Relaxed structures: WCo2Ni

Films of WCo2Ni with (100) faces were cut to different thicknesses. Each has the bulk's composition, and bare surfaces. The in-plane lattice was held at the bulk's, and all atoms relaxed.

The (100) surface of WCo2Ni (I-4m2), 3.5 Å film, spin-polarized, relaxed in r2SCAN:
8
Lattice="7.2529 0 0 0 3.5876 0 0 0 14.7675" pbc="T T F"
Co 1.872 0 6.278
Co 7.172 1.794 6.3
Ni 5.366 0 6.704
W 3.723 1.794 6.721
W 0.097 0 8.047
Ni 1.739 1.794 8.064
Co 3.545 0 8.468
Co 5.498 1.794 8.489

The (100) surface of WCo2Ni (I-4m2), 3.5 Å film, spin-polarized, relaxed in PBEsol (doubtful: this method may have relaxed the cell to another structure than the given one):
8
Lattice="7.2679 0 0 0 3.5351 0 0 0 14.7675" pbc="T T F"
Ni 5.434 0 6.293
Co 0.195 1.768 6.575
W 3.418 1.768 6.627
Co 1.855 0 6.927
Co 5.489 1.768 7.841
W 7.052 0 8.141
Co 3.829 0 8.192
Ni 1.8 1.768 8.474

The (100) surface of WCo2Ni (I-4m2), 5.3 Å film, spin-polarized, relaxed in r2SCAN (doubtful):
12
Lattice="7.2529 0 0 0 3.5876 0 0 0 16.535" pbc="T T F"
Co 0.062 1.794 6.402
Co 1.831 0 6.521
W 3.694 1.794 6.517
Ni 5.376 0 6.569
Co 3.537 0 8.267
W 7.215 0 8.267
Ni 1.861 1.794 8.267
Co 5.353 1.794 8.267
Co 1.831 0 10.014
Ni 5.376 0 9.966
W 3.694 1.794 10.018
Co 0.062 1.794 10.132

The (100) surface of WCo2Ni (I-4m2), 5.3 Å film, spin-polarized, relaxed in PBEsol:
12
Lattice="7.2679 0 0 0 3.5351 0 0 0 16.535" pbc="T T F"
Co 0.049 1.768 6.516
W 3.617 1.768 6.526
Co 1.876 0 6.586
Ni 5.397 0 6.581
Co 3.623 0 8.267
W 7.249 0 8.267
Ni 1.878 1.768 8.267
Co 5.344 1.768 8.267
Co 1.876 0 9.949
Ni 5.397 0 9.954
Co 0.049 1.768 10.019
W 3.617 1.768 10.009

The (100) surface of WCo2Ni (I-4m2), 7.1 Å film, spin-polarized, relaxed in r2SCAN:
16
Lattice="7.2529 0 0 0 3.5876 0 0 0 18.3024" pbc="T T F"
Co 0.057 1.794 6.332
Co 1.887 0 6.512
W 3.618 1.794 6.544
Ni 5.37 0 6.561
W 7.249 0 8.159
Co 3.605 0 8.266
Ni 1.834 1.794 8.277
Co 5.393 1.794 8.283
Co 1.766 0 10.019
Ni 5.46 0 10.026
Co 7.232 1.794 10.037
W 3.622 1.794 10.143
Ni 1.743 1.794 11.741
W 7.244 0 11.758
Co 5.513 1.794 11.791
Co 3.683 0 11.971

The (100) surface of WCo2Ni (I-4m2), 7.1 Å film, spin-polarized, relaxed in PBEsol:
16
Lattice="7.2679 0 0 0 3.5351 0 0 0 18.3024" pbc="T T F"
Co 0.04 1.768 6.492
Co 1.879 0 6.602
Ni 5.399 0 6.567
W 3.608 1.768 6.585
Co 3.632 0 8.22
W 7.266 0 8.194
Co 5.406 1.768 8.249
Ni 1.841 1.768 8.3
Ni 5.475 0 10.003
Co 1.772 0 10.054
W 3.632 1.768 10.108
Co 7.266 1.768 10.082
W 7.242 0 11.717
Ni 1.765 1.768 11.735
Co 5.513 1.768 11.701
Co 3.674 0 11.81
